Relaxed structures: TaNi5

A uniaxial stress strained TaNi5 along [111]. Positive strain is tensile. The atoms and the rest of the lattice relaxed, so that the only stress is the imposed one.

TaNi5 (F-43m), relaxed in HSEsol:
{"group": "F-43m", "cell": {"a": 6.451}, "sites": [["Ni", "4c", 0.25, 0.25, 0.25], ["Ni", "16e", 0.1244, 0.1244, 0.6244], ["Ta", "4a", 0, 0, 0]]}

TaNi5 (F-43m), -2.4% uniaxial strain along [111], relaxed in r2SCAN:
{"group": "R3m", "cell": {"a": 4.641, "c": 11.017}, "sites": [["Ni", "3a", 0, 0, 0.3757], ["Ni", "3a", 0, 0, 0.7501], ["Ni", "9b", 0.1676, 0.3352, 0.2084], ["Ta", "3a", 0, 0, 0.999]]}

TaNi5 (F-43m), -2.4% uniaxial strain along [111], relaxed in PBEsol:
{"group": "R3m", "cell": {"a": 4.63, "c": 10.99}, "sites": [["Ni", "3a", 0, 0, 0.3757], ["Ni", "3a", 0, 0, 0.7501], ["Ni", "9b", 0.1675, 0.3351, 0.2084], ["Ta", "3a", 0, 0, 0.999]]}

TaNi5 (F-43m), -2.4% uniaxial strain along [111], relaxed in HSEsol:
{"group": "R3m", "cell": {"a": 4.598, "c": 10.905}, "sites": [["Ni", "3a", 0, 0, 0.3758], ["Ni", "3a", 0, 0, 0.75], ["Ni", "9b", 0.1675, 0.3351, 0.2085], ["Ta", "3a", 0, 0, 0.9985]]}

TaNi5 (F-43m), -1.2% uniaxial strain along [111], relaxed in r2SCAN:
{"group": "R3m", "cell": {"a": 4.624, "c": 11.152}, "sites": [["Ni", "3a", 0, 0, 0.3757], ["Ni", "3a", 0, 0, 0.75], ["Ni", "9b", 0.1675, 0.3351, 0.2083], ["Ta", "3a", 0, 0, 0.9995]]}

TaNi5 (F-43m), -1.2% uniaxial strain along [111], relaxed in PBEsol:
{"group": "R3m", "cell": {"a": 4.613, "c": 11.126}, "sites": [["Ni", "3a", 0, 0, 0.3756], ["Ni", "3a", 0, 0, 0.75], ["Ni", "9b", 0.1675, 0.335, 0.2083], ["Ta", "3a", 0, 0, 0.9995]]}

TaNi5 (F-43m), -1.2% uniaxial strain along [111], relaxed in HSEsol:
{"group": "R3m", "cell": {"a": 4.58, "c": 11.039}, "sites": [["Ni", "3a", 0, 0, 0.3757], ["Ni", "3a", 0, 0, 0.7499], ["Ni", "9b", 0.1675, 0.3349, 0.2084], ["Ta", "3a", 0, 0, 0.9992]]}

TaNi5 (F-43m), +1.2% uniaxial strain along [111], relaxed in r2SCAN:
{"group": "R3m", "cell": {"a": 4.593, "c": 11.423}, "sites": [["Ni", "3a", 0, 0, 0.3756], ["Ni", "3a", 0, 0, 0.75], ["Ni", "9b", 0.1675, 0.3349, 0.208], ["Ta", "3a", 0, 0, 0.0005]]}

TaNi5 (F-43m), +1.2% uniaxial strain along [111], relaxed in PBEsol:
{"group": "R3m", "cell": {"a": 4.582, "c": 11.396}, "sites": [["Ni", "3a", 0, 0, 0.3755], ["Ni", "3a", 0, 0, 0.75], ["Ni", "9b", 0.1674, 0.3348, 0.208], ["Ta", "3a", 0, 0, 0.0005]]}

TaNi5 (F-43m), +1.2% uniaxial strain along [111], relaxed in HSEsol:
{"group": "R3m", "cell": {"a": 4.544, "c": 11.307}, "sites": [["Ni", "3a", 0, 0, 0.2499], ["Ni", "3a", 0, 0, 0.6246], ["Ni", "9b", 0.0014, 0.5007, 0.1254], ["Ta", "3a", 0, 0, 0.9992]]}

TaNi5 (F-43m), +2.4% uniaxial strain along [111], relaxed in r2SCAN:
{"group": "R3m", "cell": {"a": 4.579, "c": 11.559}, "sites": [["Ni", "3a", 0, 0, 0.3755], ["Ni", "3a", 0, 0, 0.75], ["Ni", "9b", 0.1674, 0.3348, 0.2079], ["Ta", "3a", 0, 0, 0.0009]]}

TaNi5 (F-43m), +2.4% uniaxial strain along [111], relaxed in PBEsol:
{"group": "R3m", "cell": {"a": 4.568, "c": 11.531}, "sites": [["Ni", "3a", 0, 0, 0.3755], ["Ni", "3a", 0, 0, 0.7501], ["Ni", "9b", 0.1674, 0.3347, 0.2079], ["Ta", "3a", 0, 0, 0.0009]]}

TaNi5 (F-43m), +2.4% uniaxial strain along [111], relaxed in HSEsol:
{"group": "R3m", "cell": {"a": 4.529, "c": 11.441}, "sites": [["Ni", "3a", 0, 0, 0.2499], ["Ni", "3a", 0, 0, 0.6247], ["Ni", "9b", 0.0013, 0.5007, 0.1256], ["Ta", "3a", 0, 0, 0.9985]]}

TaNi5 (F-43m), +2.4% uniaxial strain along [111], relaxed in HSE06:
{"group": "R3m", "cell": {"a": 4.571, "c": 11.548}, "sites": [["Ni", "3a", 0, 0, 0.3752], ["Ni", "3a", 0, 0, 0.75], ["Ni", "9b", 0.1673, 0.3346, 0.2077], ["Ta", "3a", 0, 0, 0.0015]]}

TaNi5 (F-43m), +2.4% uniaxial strain along [111], other dimensions held, relaxed in r2SCAN:
{"group": "R3m", "cell": {"a": 4.608, "c": 11.559}, "sites": [["Ni", "3a", 0, 0, 0.3755], ["Ni", "3a", 0, 0, 0.75], ["Ni", "9b", 0.1674, 0.3348, 0.2079], ["Ta", "3a", 0, 0, 0.0007]]}

TaNi5 (F-43m), +2.4% uniaxial strain along [111], other dimensions held, relaxed in PBEsol:
{"group": "R3m", "cell": {"a": 4.597, "c": 11.531}, "sites": [["Ni", "3a", 0, 0, 0.3755], ["Ni", "3a", 0, 0, 0.75], ["Ni", "9b", 0.1674, 0.3347, 0.2079], ["Ta", "3a", 0, 0, 0.0008]]}

TaNi5 (F-43m), +2.4% uniaxial strain along [111], other dimensions held, relaxed in HSEsol:
{"group": "R3m", "cell": {"a": 4.561, "c": 11.441}, "sites": [["Ni", "3a", 0, 0, 0.2499], ["Ni", "3a", 0, 0, 0.6247], ["Ni", "9b", 0.0013, 0.5007, 0.1255], ["Ta", "3a", 0, 0, 0.9988]]}
